Crystal record: Sr3BaS4 (Cmmm)

Sr3BaS4 was modelled from Sr3CaS4 (Cmmm) by replacing Ca by Ba.

How was it computed?
r2SCAN: meta-GGA DFT (VASP), gave the structure
HSE06: hybrid DFT (Quantum ESPRESSO), at the r2SCAN geometry

Computing times, on virtual CPUs of a shared Intel Xeon server
Method | k-points | One run
r2SCAN (VASP) | 4×4×6 | not given
GLLB-SC (GPAW) | 4×4×6 | 4 min on 2 CPUs
SCAN+rVV10 (VASP) | 4×4×6 | not given
HSE06 (Quantum ESPRESSO) | 2×2×3 | not given
sX-LDA (VASP) | 2×2×3 | not given
One run is the wall time to compute the 8-atom cell from scratch, at fixed geometry with those k-points, plus any analysis of its bands, orbitals and charges, which differs between methods.

The formation energy's elemental references include the S8 molecule. A mobility here is the drift mobility that phonons alone allow, with no impurities, defects or alloy disorder; a Hall mobility can be 0.6 to 2 times that. It is from the Boltzmann equation at the r2SCAN geometry, with bands fitted to a separate HSE06 run and spin–orbit coupling added. The phonons and couplings are PBEsol's, as the program for them takes no meta-GGA. The phonons are adjusted to match the speeds of sound and zone-centre vibrations of r2SCAN (VASP), and PBEsol's permittivity is lowered by a rule tuned to measured ones. In tests with r2SCAN the mobility was 0.7 to 1.2 times the highest measured one for the purest crystals (Si, Ge, GaAs and InP). Across 33 crystals this ratio was typically 1.3, as it was with PBEsol, and between 0.8 and 5 in four cases out of five. A change of under about 10% can be numerical. For electrons, two kinds of valley lie so close in energy that HSE06's usual error could change the mobility greatly.

Where are the atoms?
The crystal is orthorhombic (Cmmm). Its primitive cell in fractional coordinates:
a, b, c = 7.529, 7.529, 4.343 Å; α, β, γ = 90°, 90°, 109.43°
S 0.2405 0.2405 0.5
S 0.7595 0.7595 0.5
S 0.7546 0.2454 0
S 0.2454 0.7546 0
Ba 0.5 0.5 0
Sr 0 0 0
Sr 0 0.5 0.5
Sr 0.5 0 0.5

What does the calculation predict?
Band gap (eV): r2SCAN gives 2.76, HSE06 gives 3.32
Formation energy (eV/atom): r2SCAN gives −2.444
Volume per atom (Å³): r2SCAN gives 29.02
Electron mobility at 300 K (mean over directions), in cm²/(V s): r2SCAN gives 44.4

In r2SCAN the gap is nearly direct; the valence edge is mainly S p; the conduction edge is mainly Sr d and Ba d. GLLB-SC in the program GPAW disagrees on the band gap, giving 4.78 eV.

What is known of its stability?
At 0 K, r2SCAN finds no imaginary vibration at the zone centre.